Relaxed structures: CsCuAs

One point defect at a time was put into CsCuAs: As vacancy; Cu-on-As antisite. The perfect cell has 36 atoms. Its lattice was held, and the atoms relaxed.

CsCuAs (C2/m), relaxed in r2SCAN:
{"group": "C2/m", "cell": {"a": 14.088, "b": 4.168, "c": 6.747, "beta": 107.95}, "sites": [["As", "4i", 0.1386, 0.5, 0.8067], ["Cs", "4i", 0.0948, 0, 0.3025], ["Cu", "4i", 0.2126, 0, 0.9056]]}

CsCuAs (C2/m), relaxed in PBEsol:
{"group": "C2/m", "cell": {"a": 13.812, "b": 4.135, "c": 6.627, "beta": 108.14}, "sites": [["As", "4i", 0.1349, 0.5, 0.8041], ["Cs", "4i", 0.0954, 0, 0.3031], ["Cu", "4i", 0.212, 0, 0.9043]]}

A neutral As vacancy in CsCuAs (C2/m), 36-atom cell, relaxed in r2SCAN:
35
Lattice="4.9453 -6.2526 6.434 4.9453 6.2526 6.434 -9.1426 -6.2526 6.3913" pbc="T T T"
Cs 0.633 0 1.959
Cs -2.795 -4.123 4.418
As 0.278 -2.085 5.141
Cu 1.079 -4.176 5.816
Cu 1.098 0 5.809
Cu 1.741 -6.253 7.032
Cu -5.431 -4.082 7.043
Cu 1.749 -2.086 7.016
Cu 1.749 2.086 7.016
As -4.415 -2.101 7.595
As 2.605 -4.168 7.651
As 2.575 0 7.677
As 2.605 4.168 7.651
Cs -1.357 0 8.338
Cs -1.321 -4.109 8.366
Cs 5.641 -2.057 8.397
Cs 5.641 2.057 8.398
Cs 2.152 -6.253 10.908
Cs 2.15 -2.13 10.852
Cs -4.905 -8.407 10.972
Cs -4.905 -4.098 10.972
As -1.716 -10.432 11.558
As -1.956 -6.253 11.593
As 5.224 -4.168 11.575
As -1.716 -2.073 11.558
As 5.104 0 11.682
Cu -0.999 -8.256 12.167
Cu -0.999 -4.249 12.167
Cu 6.025 -2.077 12.25
Cu -1.007 0 12.339
Cu -0.356 -6.253 13.47
Cu -0.485 -2.17 13.477
As 0.53 -4.151 14.029
Cs 3.624 -2.143 14.8
Cs 0.035 -6.253 17.331

A neutral As vacancy in CsCuAs (C2/m), 36-atom cell, relaxed in PBEsol:
35
Lattice="4.8365 -6.2021 6.3029 4.8365 6.2021 6.3029 -8.9759 -6.2021 6.2874" pbc="T T T"
Cs 0.636 0 1.923
Cs -2.759 -4.091 4.343
As 0.217 -2.068 5.034
Cu 1.049 -4.142 5.692
Cu 1.07 0 5.682
Cu 1.696 -6.202 6.911
Cu -5.335 -4.054 6.935
Cu 1.704 -2.069 6.895
Cu 1.704 2.069 6.895
As 2.582 -4.135 7.521
As -4.302 -2.081 7.476
As 2.558 0 7.54
As 2.582 4.135 7.521
Cs -1.314 -4.08 8.208
Cs 5.523 -2.04 8.227
Cs -1.337 0 8.182
Cs 5.523 2.04 8.227
Cs 2.078 -2.111 10.646
Cs 2.082 -6.202 10.698
Cs -4.837 -8.347 10.763
Cs -4.837 -4.057 10.763
As -1.737 -10.345 11.316
As 5.053 -4.134 11.337
As -1.737 -2.059 11.316
As -1.984 -6.202 11.376
As 4.949 0 11.433
Cu -0.999 -8.194 11.924
Cu -0.999 -4.21 11.924
Cu 5.886 -2.06 11.995
Cu -1.01 0 12.102
Cu -0.377 -6.202 13.23
Cu -0.498 -2.149 13.238
As 0.534 -4.121 13.779
Cs 3.522 -2.122 14.511
Cs 0 -6.202 17.007

A neutral Cu-on-As antisite in CsCuAs (C2/m), 36-atom cell, relaxed in r2SCAN:
36
Lattice="4.9453 -6.2526 6.434 4.9453 6.2526 6.434 -9.1426 -6.2526 6.3913" pbc="T T T"
Cs 0.7 0 1.946
Cs -2.813 -4.139 4.451
As 0.281 -2.085 5.158
Cu 1.09 -4.174 5.819
Cu 1.101 0 5.818
Cu 1.755 -6.253 7.03
Cu -5.363 -4.136 7.013
Cu 1.762 -2.086 7.021
Cu 1.762 2.086 7.021
As -4.419 -2.086 7.579
As 2.608 -4.17 7.654
As 2.583 0 7.68
As 2.608 4.17 7.654
Cu -4.591 -6.253 7.794
Cs -1.36 -4.124 8.371
Cs 5.648 -2.069 8.391
Cs -1.373 0 8.37
Cs 5.648 2.069 8.391
Cs -4.883 -8.383 10.924
Cs 2.166 -6.253 10.902
Cs -4.883 -4.123 10.924
Cs 2.133 -2.113 10.885
As -1.804 -10.421 11.547
As -1.804 -2.084 11.547
As -1.843 -6.253 11.555
As 5.226 -4.167 11.592
As 5.137 0 11.668
Cu -1.029 -8.304 12.209
Cu -1.029 -4.202 12.209
Cu 6.035 -2.078 12.253
Cu -1.016 0 12.282
Cu -0.331 -6.253 13.433
Cu -0.417 -2.117 13.447
As 0.526 -4.167 14.013
Cs 3.586 -2.129 14.805
Cs 0.065 -6.253 17.314

A neutral Cu-on-As antisite in CsCuAs (C2/m), 36-atom cell, relaxed in PBEsol:
36
Lattice="4.8365 -6.2021 6.3029 4.8365 6.2021 6.3029 -8.9759 -6.2021 6.2874" pbc="T T T"
Cs 0.7 0 1.914
Cs -2.773 -4.108 4.373
As 0.217 -2.069 5.05
Cu 1.057 -4.141 5.695
Cu 1.068 0 5.695
Cu 1.714 -6.202 6.906
Cu -5.266 -4.103 6.906
Cu 1.718 -2.07 6.897
Cu 1.718 2.07 6.897
As 2.593 -4.136 7.517
As -4.308 -2.066 7.453
As 2.562 0 7.548
As 2.593 4.136 7.517
Cu -4.486 -6.202 7.698
Cs -1.349 -4.09 8.209
Cs 5.527 -2.049 8.223
Cs -1.355 0 8.214
Cs 5.527 2.049 8.223
Cs -4.817 -8.316 10.714
Cs 2.096 -6.202 10.688
Cs -4.817 -4.088 10.714
Cs 2.064 -2.094 10.676
As -1.826 -10.342 11.313
As -1.867 -6.202 11.32
As -1.826 -2.062 11.313
As 5.053 -4.133 11.353
As 4.973 0 11.423
Cu -1.04 -8.242 11.964
Cu -1.04 -4.162 11.964
Cu 5.894 -2.062 11.998
Cu -1.017 0 12.048
Cu -0.354 -6.202 13.19
Cu -0.429 -2.099 13.208
As 0.529 -4.136 13.756
Cs 3.487 -2.112 14.512
Cs 0.029 -6.202 16.988
